Relaxed structures: Ga4Te3S

In Ga4Te3S, one Ga atom in 24 (site 2 of 4) was replaced by Zn or Cd. All runs used one cell of 48 atoms, in which the atoms and the lattice relaxed.

Ga4Te3S (P-3m1), relaxed in r2SCAN+D3(BJ):
{"group": "P-3m1", "cell": {"a": 3.961, "c": 33.136}, "sites": [["Ga", "2d", "1/3", "2/3", 0.0928], ["Ga", "2d", "1/3", "2/3", 0.1662], ["Ga", "2d", "1/3", "2/3", 0.5936], ["Ga", "2d", "1/3", "2/3", 0.6666], ["S", "2d", "1/3", "2/3", 0.8073], ["Te", "2d", "1/3", "2/3", 0.2941], ["Te", "2d", "1/3", "2/3", 0.4458], ["Te", "2d", "1/3", "2/3", 0.9465]]}

Ga4Te3S (P-3m1), relaxed in rVV10:
{"group": "P-3m1", "cell": {"a": 4.056, "c": 32.945}, "sites": [["Ga", "2d", "1/3", "2/3", 0.3325], ["Ga", "2d", "1/3", "2/3", 0.4075], ["Ga", "2d", "1/3", "2/3", 0.8325], ["Ga", "2d", "1/3", "2/3", 0.9081], ["S", "2d", "1/3", "2/3", 0.1943], ["Te", "2d", "1/3", "2/3", 0.0518], ["Te", "2d", "1/3", "2/3", 0.5522], ["Te", "2d", "1/3", "2/3", 0.7076]]}

Zn substituting for Ga (site 2 of 4) in Ga4Te3S (P-3m1), 1 in 24, relaxed in r2SCAN+D3(BJ):
{"group": "P31m", "cell": {"a": 6.878, "c": 32.705}, "sites": [["Ga", "1a", 0, 0, 0.4048], ["Ga", "1a", 0, 0, 0.8331], ["Ga", "1a", 0, 0, 0.9075], ["Ga", "2b", "1/3", "2/3", 0.3334], ["Ga", "2b", "1/3", "2/3", 0.4078], ["Ga", "2b", "1/3", "2/3", 0.833], ["Ga", "2b", "1/3", "2/3", 0.9075], ["Ga", "3c", 0, 0.3334, 0.0947], ["Ga", "3c", 0, 0.3334, 0.1692], ["Ga", "3c", 0, 0.3337, 0.6646], ["Ga", "3c", 0, 0.3338, 0.5905], ["S", "1a", 0, 0, 0.1954], ["S", "2b", "1/3", "2/3", 0.1954], ["S", "3c", 0, 0.3333, 0.8063], ["Te", "1a", 0, 0, 0.0551], ["Te", "1a", 0, 0, 0.5511], ["Te", "1a", 0, 0, 0.704], ["Te", "2b", "1/3", "2/3", 0.055], ["Te", "2b", "1/3", "2/3", 0.5508], ["Te", "2b", "1/3", "2/3", 0.7042], ["Te", "3c", 0, 0.3316, 0.4465], ["Te", "3c", 0, "1/3", 0.9471], ["Te", "3c", 0, 0.3364, 0.2955], ["Zn", "1a", 0, 0, 0.3314]]}

Zn substituting for Ga (site 2 of 4) in Ga4Te3S (P-3m1), 1 in 24, relaxed in rVV10:
{"group": "P31m", "cell": {"a": 7.032, "c": 32.73}, "sites": [["Ga", "1a", 0, 0, 0.4048], ["Ga", "1a", 0, 0, 0.8322], ["Ga", "1a", 0, 0, 0.9083], ["Ga", "2b", "1/3", "2/3", 0.3331], ["Ga", "2b", "1/3", "2/3", 0.409], ["Ga", "2b", "1/3", "2/3", 0.8322], ["Ga", "2b", "1/3", "2/3", 0.9083], ["Ga", "3c", 0, 0.3333, 0.0931], ["Ga", "3c", 0, 0.3333, 0.1692], ["Ga", "3c", 0, 0.3336, 0.6661], ["Ga", "3c", 0, 0.3337, 0.5905], ["S", "1a", 0, 0, 0.1958], ["S", "2b", "1/3", "2/3", 0.1957], ["S", "3c", 0, 0.3333, 0.8052], ["Te", "1a", 0, 0, 0.0526], ["Te", "1a", 0, 0, 0.5502], ["Te", "1a", 0, 0, 0.7063], ["Te", "2b", "1/3", "2/3", 0.0527], ["Te", "2b", "1/3", "2/3", 0.5499], ["Te", "2b", "1/3", "2/3", 0.7064], ["Te", "3c", 0, 0.3308, 0.4484], ["Te", "3c", 0, 0.3333, 0.9487], ["Te", "3c", 0, 0.3372, 0.2936], ["Zn", "1a", 0, 0, 0.3301]]}

Cd substituting for Ga (site 2 of 4) in Ga4Te3S (P-3m1), 1 in 24, relaxed in r2SCAN+D3(BJ):
{"group": "P31m", "cell": {"a": 6.888, "c": 32.861}, "sites": [["Cd", "1a", 0, 0, 0.3339], ["Ga", "1a", 0, 0, 0.4109], ["Ga", "1a", 0, 0, 0.833], ["Ga", "1a", 0, 0, 0.9071], ["Ga", "2b", "1/3", "2/3", 0.3336], ["Ga", "2b", "1/3", "2/3", 0.4079], ["Ga", "2b", "1/3", "2/3", 0.833], ["Ga", "2b", "1/3", "2/3", 0.9071], ["Ga", "3c", 0, 0.3329, 0.1674], ["Ga", "3c", 0, 0.3331, 0.0932], ["Ga", "3c", 0, 0.3337, 0.5919], ["Ga", "3c", 0, 0.3337, 0.6656], ["S", "1a", 0, 0, 0.1937], ["S", "2b", "1/3", "2/3", 0.1933], ["S", "3c", 0, 0.3333, 0.8065], ["Te", "1a", 0, 0, 0.0538], ["Te", "1a", 0, 0, 0.5527], ["Te", "1a", 0, 0, 0.7048], ["Te", "2b", "1/3", "2/3", 0.0539], ["Te", "2b", "1/3", "2/3", 0.5525], ["Te", "2b", "1/3", "2/3", 0.705], ["Te", "3c", 0, 0.3333, 0.9463], ["Te", "3c", 0, 0.3391, 0.4484], ["Te", "3c", 0, 0.3523, 0.2932]]}

Cd substituting for Ga (site 2 of 4) in Ga4Te3S (P-3m1), 1 in 24, relaxed in rVV10:
{"group": "P31m", "cell": {"a": 7.053, "c": 32.791}, "sites": [["Cd", "1a", 0, 0, 0.3316], ["Ga", "1a", 0, 0, 0.4105], ["Ga", "1a", 0, 0, 0.8321], ["Ga", "1a", 0, 0, 0.9081], ["Ga", "2b", "1/3", "2/3", 0.3329], ["Ga", "2b", "1/3", "2/3", 0.409], ["Ga", "2b", "1/3", "2/3", 0.8321], ["Ga", "2b", "1/3", "2/3", 0.9081], ["Ga", "3c", 0, 0.3327, 0.1681], ["Ga", "3c", 0, 0.3331, 0.092], ["Ga", "3c", 0, 0.3339, 0.5915], ["Ga", "3c", 0, 0.3339, 0.667], ["S", "1a", 0, 0, 0.1947], ["S", "2b", "1/3", "2/3", 0.1942], ["S", "3c", 0, 0.3333, 0.8054], ["Te", "1a", 0, 0, 0.0517], ["Te", "1a", 0, 0, 0.5515], ["Te", "1a", 0, 0, 0.7068], ["Te", "2b", "1/3", "2/3", 0.0519], ["Te", "2b", "1/3", "2/3", 0.5511], ["Te", "2b", "1/3", "2/3", 0.707], ["Te", "3c", 0, 0.3333, 0.9482], ["Te", "3c", 0, 0.3377, 0.45], ["Te", "3c", 0, 0.3537, 0.2916]]}
